Relaxed structures: Cd3Hg2ZnTe6

Biaxial strain was applied to Cd3Hg2ZnTe6 in the (001) plane. Positive strain is tensile. Indices refer to the conventional cell of the ordered crystal (Cm). On the tetragonal axes of the simpler crystal in which Zn and Cd aren't told apart, (001) is of the type {101}. The atoms and the rest of the lattice relaxed, so that the only stress is the imposed one.

Cd3Hg2ZnTe6 (Cm), relaxed in PBEsol (VASP):
{"group": "Cm", "cell": {"a": 19.771, "b": 4.55, "c": 9.111, "beta": 103.35}, "sites": [["Cd", "2a", 0.0011, 0, 0.005], ["Cd", "2a", 0.0032, 0, 0.497], ["Cd", "2a", 0.1663, 0.5, 0.8338], ["Hg", "2a", 0.3292, 0, 0.1717], ["Hg", "2a", 0.3329, 0, 0.659], ["Te", "2a", 0.0874, 0.5, 0.0551], ["Te", "2a", 0.0884, 0.5, 0.5331], ["Te", "2a", 0.2404, 0, 0.3719], ["Te", "2a", 0.2504, 0, 0.8732], ["Te", "2a", 0.4148, 0.5, 0.2097], ["Te", "2a", 0.4196, 0.5, 0.7073], ["Zn", "2a", 0.1664, 0.5, 0.3333]]}

Cd3Hg2ZnTe6 (Cm), -3% biaxial strain in the (001) plane, relaxed in r2SCAN (VASP):
{"group": "Cm", "cell": {"a": 19.374, "b": 4.451, "c": 9.438, "beta": 103.11}, "sites": [["Cd", "2a", 0.0003, 0, 0.9954], ["Cd", "2a", 0.3367, 0, 0.1677], ["Cd", "2a", 0.4993, 0.5, 0.5056], ["Hg", "2a", 0.1688, 0.5, 0.3456], ["Hg", "2a", 0.1742, 0.5, 0.8349], ["Te", "2a", 0.0775, 0, 0.2887], ["Te", "2a", 0.0838, 0, 0.7885], ["Te", "2a", 0.2479, 0.5, 0.1273], ["Te", "2a", 0.2577, 0.5, 0.6271], ["Te", "2a", 0.4096, 0, 0.4644], ["Te", "2a", 0.4097, 0, 0.9396], ["Zn", "2a", 0.3343, 0, 0.6652]]}

Cd3Hg2ZnTe6 (Cm), -3% biaxial strain in the (001) plane, relaxed in PBEsol (VASP):
{"group": "Cm", "cell": {"a": 19.177, "b": 4.414, "c": 9.359, "beta": 103.15}, "sites": [["Cd", "2a", 0.001, 0, 0.4952], ["Cd", "2a", 0.1634, 0.5, 0.832], ["Cd", "2a", 0.4994, 0.5, 0.0033], ["Hg", "2a", 0.3264, 0, 0.1667], ["Hg", "2a", 0.3308, 0, 0.6555], ["Te", "2a", 0.0899, 0.5, 0.0589], ["Te", "2a", 0.0906, 0.5, 0.5358], ["Te", "2a", 0.2422, 0, 0.373], ["Te", "2a", 0.2522, 0, 0.874], ["Te", "2a", 0.4168, 0.5, 0.2117], ["Te", "2a", 0.4221, 0.5, 0.7106], ["Zn", "2a", 0.1653, 0.5, 0.3331]]}

Cd3Hg2ZnTe6 (Cm), -1.5% biaxial strain in the (001) plane, relaxed in r2SCAN (VASP):
{"group": "Cm", "cell": {"a": 19.675, "b": 4.519, "c": 9.311, "beta": 103.2}, "sites": [["Cd", "2a", 0.0003, 0, 0.0047], ["Cd", "2a", 0.0022, 0, 0.4958], ["Cd", "2a", 0.1652, 0.5, 0.8331], ["Hg", "2a", 0.3276, 0, 0.1693], ["Hg", "2a", 0.3319, 0, 0.6564], ["Te", "2a", 0.0887, 0.5, 0.0575], ["Te", "2a", 0.0895, 0.5, 0.5342], ["Te", "2a", 0.241, 0, 0.3723], ["Te", "2a", 0.2515, 0, 0.8734], ["Te", "2a", 0.4155, 0.5, 0.2109], ["Te", "2a", 0.4209, 0.5, 0.7091], ["Zn", "2a", 0.1657, 0.5, 0.3334]]}

Cd3Hg2ZnTe6 (Cm), -1.5% biaxial strain in the (001) plane, relaxed in PBEsol (VASP):
{"group": "Cm", "cell": {"a": 19.474, "b": 4.482, "c": 9.229, "beta": 103.22}, "sites": [["Cd", "2a", 0.335, 0, 0.167], ["Cd", "2a", 0.4977, 0.5, 0.5038], ["Cd", "2a", 0.4998, 0.5, 0.9961], ["Hg", "2a", 0.1682, 0.5, 0.3427], ["Hg", "2a", 0.172, 0.5, 0.8304], ["Te", "2a", 0.0793, 0, 0.2913], ["Te", "2a", 0.0842, 0, 0.7893], ["Te", "2a", 0.2487, 0.5, 0.1262], ["Te", "2a", 0.2588, 0.5, 0.6276], ["Te", "2a", 0.4105, 0, 0.4655], ["Te", "2a", 0.4115, 0, 0.9431], ["Zn", "2a", 0.3341, 0, 0.6669]]}

Cd3Hg2ZnTe6 (Cm), +1.5% biaxial strain in the (001) plane, relaxed in r2SCAN (VASP):
{"group": "Cm", "cell": {"a": 20.274, "b": 4.657, "c": 9.09, "beta": 103.56}, "sites": [["Cd", "2a", 0.0017, 0, 0.0063], ["Cd", "2a", 0.0041, 0, 0.4977], ["Cd", "2a", 0.1678, 0.5, 0.835], ["Hg", "2a", 0.33, 0, 0.1739], ["Hg", "2a", 0.3337, 0, 0.6596], ["Te", "2a", 0.0867, 0.5, 0.0536], ["Te", "2a", 0.0877, 0.5, 0.5322], ["Te", "2a", 0.2394, 0, 0.3709], ["Te", "2a", 0.2499, 0, 0.8724], ["Te", "2a", 0.414, 0.5, 0.2088], ["Te", "2a", 0.4188, 0.5, 0.706], ["Zn", "2a", 0.1663, 0.5, 0.3336]]}

Cd3Hg2ZnTe6 (Cm), +1.5% biaxial strain in the (001) plane, relaxed in PBEsol (VASP):
{"group": "Cm", "cell": {"a": 20.067, "b": 4.619, "c": 9.005, "beta": 103.6}, "sites": [["Cd", "2a", 0.0018, 0, 0.006], ["Cd", "2a", 0.0041, 0, 0.4979], ["Cd", "2a", 0.1675, 0.5, 0.8352], ["Hg", "2a", 0.3302, 0, 0.1735], ["Hg", "2a", 0.3338, 0, 0.6601], ["Te", "2a", 0.0864, 0.5, 0.0535], ["Te", "2a", 0.0875, 0.5, 0.5323], ["Te", "2a", 0.2397, 0, 0.3709], ["Te", "2a", 0.2497, 0, 0.8722], ["Te", "2a", 0.414, 0.5, 0.2086], ["Te", "2a", 0.4186, 0.5, 0.7058], ["Zn", "2a", 0.1666, 0.5, 0.3338]]}

Cd3Hg2ZnTe6 (Cm), +3% biaxial strain in the (001) plane, relaxed in r2SCAN (VASP):
{"group": "Cm", "cell": {"a": 20.573, "b": 4.726, "c": 8.998, "beta": 103.83}, "sites": [["Cd", "2a", 0.3311, 0, 0.1639], ["Cd", "2a", 0.4952, 0.5, 0.5009], ["Cd", "2a", 0.4977, 0.5, 0.9927], ["Hg", "2a", 0.1657, 0.5, 0.3394], ["Hg", "2a", 0.169, 0.5, 0.8244], ["Te", "2a", 0.0821, 0, 0.2951], ["Te", "2a", 0.0865, 0, 0.7918], ["Te", "2a", 0.2507, 0.5, 0.1282], ["Te", "2a", 0.2612, 0.5, 0.6301], ["Te", "2a", 0.413, 0, 0.4686], ["Te", "2a", 0.4142, 0, 0.9483], ["Zn", "2a", 0.3337, 0, 0.6666]]}

Cd3Hg2ZnTe6 (Cm), +3% biaxial strain in the (001) plane, relaxed in PBEsol (VASP):
{"group": "Cm", "cell": {"a": 20.364, "b": 4.687, "c": 8.909, "beta": 103.87}, "sites": [["Cd", "2a", 0.3314, 0, 0.1634], ["Cd", "2a", 0.4951, 0.5, 0.5007], ["Cd", "2a", 0.4976, 0.5, 0.9929], ["Hg", "2a", 0.1655, 0.5, 0.3391], ["Hg", "2a", 0.1687, 0.5, 0.8251], ["Te", "2a", 0.0823, 0, 0.2954], ["Te", "2a", 0.0866, 0, 0.7921], ["Te", "2a", 0.251, 0.5, 0.1287], ["Te", "2a", 0.261, 0.5, 0.6303], ["Te", "2a", 0.4133, 0, 0.4684], ["Te", "2a", 0.4144, 0, 0.9482], ["Zn", "2a", 0.3332, 0, 0.6657]]}

Cd3Hg2ZnTe6 (Cm), +3% biaxial strain in the (001) plane, other dimensions held, relaxed in r2SCAN (VASP):
{"group": "Cm", "cell": {"a": 20.573, "b": 4.726, "c": 9.21, "beta": 103.73}, "sites": [["Cd", "2a", 0.3322, 0, 0.165], ["Cd", "2a", 0.4963, 0.5, 0.5023], ["Cd", "2a", 0.4982, 0.5, 0.9934], ["Hg", "2a", 0.1664, 0.5, 0.3399], ["Hg", "2a", 0.17, 0.5, 0.8272], ["Te", "2a", 0.0812, 0, 0.2938], ["Te", "2a", 0.0858, 0, 0.7915], ["Te", "2a", 0.2504, 0.5, 0.1278], ["Te", "2a", 0.26, 0.5, 0.6292], ["Te", "2a", 0.4125, 0, 0.4679], ["Te", "2a", 0.4132, 0, 0.9462], ["Zn", "2a", 0.3338, 0, 0.6658]]}

Cd3Hg2ZnTe6 (Cm), +3% biaxial strain in the (001) plane, other dimensions held, relaxed in PBEsol (VASP):
{"group": "Cm", "cell": {"a": 20.364, "b": 4.687, "c": 9.126, "beta": 103.74}, "sites": [["Cd", "2a", 0.3323, 0, 0.1648], ["Cd", "2a", 0.4962, 0.5, 0.5017], ["Cd", "2a", 0.4982, 0.5, 0.9938], ["Hg", "2a", 0.1664, 0.5, 0.3395], ["Hg", "2a", 0.1696, 0.5, 0.8272], ["Te", "2a", 0.0815, 0, 0.294], ["Te", "2a", 0.0858, 0, 0.7913], ["Te", "2a", 0.2504, 0.5, 0.1277], ["Te", "2a", 0.2599, 0.5, 0.6293], ["Te", "2a", 0.4126, 0, 0.4676], ["Te", "2a", 0.4135, 0, 0.9469], ["Zn", "2a", 0.3337, 0, 0.6662]]}
